Relaxed structures: Zr2Sn

The outermost plane of Sn on both faces of a (100) film of Zr2Sn was replaced by Al, Ge or Pb. The film has 12 atoms in its cell. They relaxed, at the in-plane lattice that an earlier step gave it.

A (100) film of Zr2Sn, about 8 Å thick, relaxed in PBEsol:
12
Lattice="4.0715 0 0 0 8.0353 0 0 0 19.1085" pbc="T T F"
Sn 0 2.083 6.356
Zr 2.036 7.833 6.371
Zr 0 5.036 6.79
Zr 2.036 2.87 8.444
Zr 0 8.008 8.469
Sn 2.036 5.826 8.635
Sn 0 2.209 10.473
Zr 2.036 0.027 10.64
Zr 0 5.165 10.665
Zr 2.036 2.999 12.318
Zr 0 0.202 12.737
Sn 2.036 5.952 12.753

A (100) film of Zr2Sn, about 8 Å thick, relaxed in r2SCAN:
12
Lattice="4.0715 0 0 0 8.0353 0 0 0 19.1085" pbc="T T F"
Sn 0 2.114 6.273
Zr 2.036 7.847 6.273
Zr 0 5.082 6.699
Zr 2.036 2.828 8.415
Zr 0 8.032 8.423
Sn 2.036 5.817 8.599
Sn 0 2.218 10.51
Zr 2.036 0.003 10.685
Zr 0 5.207 10.694
Zr 2.036 2.954 12.409
Zr 0 0.188 12.836
Sn 2.036 5.922 12.835

A (100) film of Zr2Sn, about 8 Å thick, with Al for the outermost Sn, relaxed in PBEsol:
12
Lattice="4.0715 0 0 0 8.0353 0 0 0 19.3978" pbc="T T F"
Zr 2.036 7.864 6.597
Al 0 2.02 6.679
Zr 0 5.01 6.96
Zr 2.036 2.856 8.537
Zr 0 8.004 8.629
Sn 2.036 5.803 8.814
Sn 0 2.232 10.584
Zr 2.036 0.032 10.768
Zr 0 5.179 10.861
Zr 2.036 3.026 12.438
Al 2.036 6.016 12.719
Zr 0 0.171 12.801

A (100) film of Zr2Sn, about 8 Å thick, with Al for the outermost Sn, relaxed in r2SCAN:
12
Lattice="4.0715 0 0 0 8.0353 0 0 0 19.3978" pbc="T T F"
Zr 2.036 7.89 6.497
Al 0 2.055 6.595
Zr 0 5.057 6.843
Zr 2.036 2.797 8.498
Zr 0 0.012 8.587
Sn 2.036 5.796 8.754
Sn 0 2.24 10.644
Zr 2.036 8.024 10.811
Zr 0 5.239 10.9
Zr 2.036 2.978 12.555
Al 2.036 5.98 12.803
Zr 0 0.145 12.901

A (100) film of Zr2Sn, about 8 Å thick, with Ge for the outermost Sn, relaxed in PBEsol:
12
Lattice="4.0715 0 0 0 8.0353 0 0 0 19.3978" pbc="T T F"
Zr 2.036 0.256 6.612
Ge 0 2.098 6.863
Zr 0 4.817 6.972
Sn 2.036 5.872 8.636
Zr 2.036 2.871 8.671
Zr 0 8.021 8.66
Zr 2.036 0.015 10.738
Zr 0 5.164 10.727
Sn 0 2.164 10.762
Zr 2.036 3.218 12.426
Ge 2.036 5.937 12.534
Zr 0 7.78 12.785

A (100) film of Zr2Sn, about 8 Å thick, with Ge for the outermost Sn, relaxed in r2SCAN:
12
Lattice="4.0715 0 0 0 8.0353 0 0 0 19.3978" pbc="T T F"
Zr 2.036 0.244 6.478
Ge 0 2.133 6.762
Zr 0 4.893 6.894
Zr 0 0.018 8.587
Zr 2.036 2.85 8.622
Sn 2.036 5.878 8.635
Sn 0 2.158 10.762
Zr 0 5.186 10.776
Zr 2.036 8.018 10.811
Zr 2.036 3.142 12.504
Ge 2.036 5.902 12.636
Zr 0 7.791 12.919

A (100) film of Zr2Sn, about 8 Å thick, with Pb for the outermost Sn, relaxed in PBEsol:
12
Lattice="4.0715 0 0 0 8.0353 0 0 0 19.3978" pbc="T T F"
Pb 0 2.079 6.355
Zr 2.036 7.72 6.496
Zr 0 5.029 6.954
Zr 2.036 2.892 8.605
Zr 0 8.007 8.6
Sn 2.036 5.832 8.803
Sn 0 2.203 10.594
Zr 2.036 0.028 10.798
Zr 0 5.144 10.793
Zr 2.036 3.006 12.444
Zr 0 0.316 12.901
Pb 2.036 5.957 13.043

A (100) film of Zr2Sn, about 8 Å thick, with Pb for the outermost Sn, relaxed in r2SCAN:
12
Lattice="4.0715 0 0 0 8.0353 0 0 0 19.3978" pbc="T T F"
Pb 0 2.104 6.277
Zr 2.036 7.733 6.401
Zr 0 5.051 6.869
Zr 2.036 2.856 8.589
Zr 0 8.033 8.557
Sn 2.036 5.831 8.761
Sn 0 2.204 10.637
Zr 2.036 0.003 10.841
Zr 0 5.18 10.809
Zr 2.036 2.984 12.529
Zr 0 0.302 12.997
Pb 2.036 5.932 13.121
